Crystal record: AuCuSn2 (R-3)

The starting structure is that of SnCu (P6_3/mmc), with 1/2 of the Cu replaced by Au in one ordered arrangement.

The geometry is from LDA (VASP, 500 eV cutoff) under symmetry constraints. Values from the machine-learned potential PET-MAD-S 1.6 follow a separate relaxation.

Computing times, on virtual CPUs of a shared server
Method | k-points | One run
LDA (VASP) | 6×6×6 | not given
SCAN (GPAW) | 6×6×6 | 5 min on 8 CPUs
PET-MAD-S 1.6 | n/a | under 1 s on 1 CPU
One run is the wall time to compute the 12-atom cell from scratch, at fixed geometry with those k-points, plus any analysis of its bands, orbitals and charges, which differs between methods.

The density of states is a broadened average over interpolated bands, and can be 20% or more from the value at the Fermi level itself.

The crystal is trigonal (R-3). Its primitive cell in POSCAR format:
AuCuSn2
1.0
0 -4.1938 5.233
3.6319 2.0969 5.233
-3.6319 2.0969 5.233
Cu Sn Au
3 6 3
Direct
0.6625 0.6625 0.6625
0.5 0.5 0.5
0.3375 0.3375 0.3375
0.5805 0.2688 0.9075
0.7312 0.0925 0.4195
0.2688 0.9075 0.5805
0.4195 0.7312 0.0925
0.9075 0.5805 0.2688
0.0925 0.4195 0.7312
0.173 0.173 0.173
0 0 0
0.827 0.827 0.827

Property | LDA | PET-MAD-S 1.6
Formation energy (eV/atom) | −0.136 | −0.048
Volume per atom (Å³) | 19.93 | 20.88
Bulk modulus (GPa) | n/a | 82
Density of states within 0.4 eV of E_F (states/eV per atom) | 0.32 | n/a
Highest phonon at Γ (cm⁻¹) | n/a | 209

It has no band gap in LDA.

At 0 K, local-orbital PW91 in the program SIESTA finds no imaginary vibration at the zone centre.